Relaxed structures: Mg3SSeTe

In Mg3SSeTe, one Mg atom in 12 (next to 1 S and 3 Se) was replaced by Al, Cd or Sb. All runs used one cell of 24 atoms, in which the atoms and the lattice relaxed.

Al substituting for Mg (next to 1 S and 3 Se) in Mg3SSeTe (P3m1), 1 in 12, spin-polarized, relaxed in PBEsol (VASP):
{"group": "P3m1", "cell": {"a": 8.493, "c": 10.369}, "sites": [["Al", "1a", 0, 0, 0.3432], ["Mg", "1b", "1/3", "2/3", 0.643], ["Mg", "1c", "2/3", "1/3", 0.0153], ["Mg", "3d", 0.1649, 0.3298, 0.0188], ["Mg", "3d", 0.3375, 0.1687, 0.6366], ["Mg", "3d", 0.5007, 0.0014, 0.3442], ["S", "1a", 0, 0, 0.5654], ["S", "3d", 0.0008, 0.5004, 0.5786], ["Se", "1c", "2/3", "1/3", 0.2634], ["Se", "3d", 0.1599, 0.3198, 0.2697], ["Te", "1b", "1/3", "2/3", 0.9132], ["Te", "3d", 0.3321, 0.166, 0.9043]]}

Cd substituting for Mg (next to 1 S and 3 Se) in Mg3SSeTe (P3m1), 1 in 12, relaxed in PBEsol (VASP):
{"group": "P3m1", "cell": {"a": 8.489, "c": 10.479}, "sites": [["Cd", "1a", 0, 0, 0.3422], ["Mg", "1b", "1/3", "2/3", 0.6394], ["Mg", "1c", "2/3", "1/3", 0.0193], ["Mg", "3d", 0.1672, 0.3343, 0.0163], ["Mg", "3d", 0.3342, 0.1671, 0.6421], ["Mg", "3d", 0.5006, 0.0012, 0.3443], ["S", "1a", 0, 0, 0.5843], ["S", "3d", 0.5002, 0.0004, 0.5775], ["Se", "1c", "2/3", "1/3", 0.2645], ["Se", "3d", 0.1704, 0.3407, 0.2613], ["Te", "1b", "1/3", "2/3", 0.9041], ["Te", "3d", 0.3342, 0.1671, 0.9073]]}

Sb substituting for Mg (next to 1 S and 3 Se) in Mg3SSeTe (P3m1), 1 in 12, spin-polarized, relaxed in PBEsol (VASP):
24
Lattice="4.2871 -7.4254 0 -8.5208 0.0308 -0.0179 -0.0223 -0.0129 -10.4958" pbc="T T T"
Te -0.081 -4.991 -9.569
Te -2.224 -1.28 -9.569
Te -4.23 -4.913 -9.458
Te -6.439 -1.237 -9.483
Mg -0.103 -5.047 -6.795
Mg -2.283 -1.271 -6.795
Mg -4.319 -4.963 -6.697
Mg -6.453 -1.245 -6.664
S -0.142 -2.552 -6.32
S -2.207 -6.205 -6.056
S 2.045 -6.239 -6.067
S -4.338 -2.515 -6.056
Sb 0.633 -2.105 -3.82
Mg 2.018 -6.255 -3.62
Mg -2.118 -6.068 -3.611
Mg -4.175 -2.505 -3.611
Se -1.972 -3.609 -2.859
Se -4.368 -0.042 -2.791
Se -4.291 -7.093 -2.63
Se -6.149 -3.875 -2.63
Mg -2.137 -3.704 -0.307
Mg -4.315 -0.011 -0.223
Mg 4.25 -7.401 -0.044
Mg 2.141 -3.75 -0.044
